Crystal record: Sr6AlGa3As8 (P1)

Sr6AlGa3As8 was built from Sr3Ga2As4 (C2/c) by replacing 25% of the Ga by Al in an ordered pattern.

The geometry is from HSE06 (VASP, 450 eV cutoff). Values from r2SCAN (VASP) and the machine-learned potential PET-OMAD-S+D3(BJ) follow a separate relaxation.

Computing times, on virtual CPUs of a shared AMD EPYC server
Method | k-points | One run
HSE06 (VASP) | 2×2×2 | 9.5 min on 16 CPUs
r2SCAN (VASP) | 3×3×3 | 4 min on 8 CPUs
PET-OMAD-S+D3(BJ) | n/a | under 1 s on 1 CPU
One run is the wall time to compute the 18-atom cell from scratch, at fixed geometry with those k-points, plus any analysis of its bands, orbitals and charges, which differs between methods. Semilocal runs correct the energies, forces and stresses of HSE06 (VASP) for a coarse k-mesh, and a single run's time leaves them out.

The HSE06 k-mesh is coarse, which can put its gap about 0.1 eV off.

The crystal is triclinic (P1). Its primitive cell in fractional coordinates:
a, b, c = 8.584, 8.586, 6.834 Å; α, β, γ = 89.9°, 90.1°, 75.54°
Al 0.0816 0.3284 0.5813
Ga 0.9175 0.674 0.4176
Ga 0.6751 0.9162 0.917
Ga 0.3232 0.0835 0.0841
As 0.7929 0.4412 0.478
As 0.2086 0.5574 0.524
As 0.5585 0.2061 0.0233
As 0.4409 0.7932 0.9775
As 0.0716 0.2405 0.9232
As 0.928 0.7584 0.0728
As 0.7597 0.9259 0.5722
As 0.2402 0.0772 0.43
Sr 0.9014 0.0987 0.2482
Sr 0.1004 0.8993 0.7491
Sr 0.7506 0.4963 0.9666
Sr 0.2485 0.5021 0.0362
Sr 0.5069 0.2484 0.5364
Sr 0.4943 0.753 0.4624

Property | HSE06 | r2SCAN | PET-OMAD-S+D3(BJ)
Band gap (eV) | 1.49 | 1.21 | n/a
Formation energy (eV/atom) | −1.035 | −1.088 | −0.912
Volume per atom (Å³) | 27.10 | 27.09 | 25.17
Bulk modulus (GPa) | n/a | n/a | 50
Harmonic-mean electron mass (m_e) | n/a | 0.364 | n/a

In HSE06 the gap is indirect; the valence edge is mainly As p. PBEsol in the program VASP disagrees on the band gap, giving 0.76 eV.

At 0 K, PET-OMAD-S+D3(BJ) finds no imaginary vibration in a supercell of 36 atoms.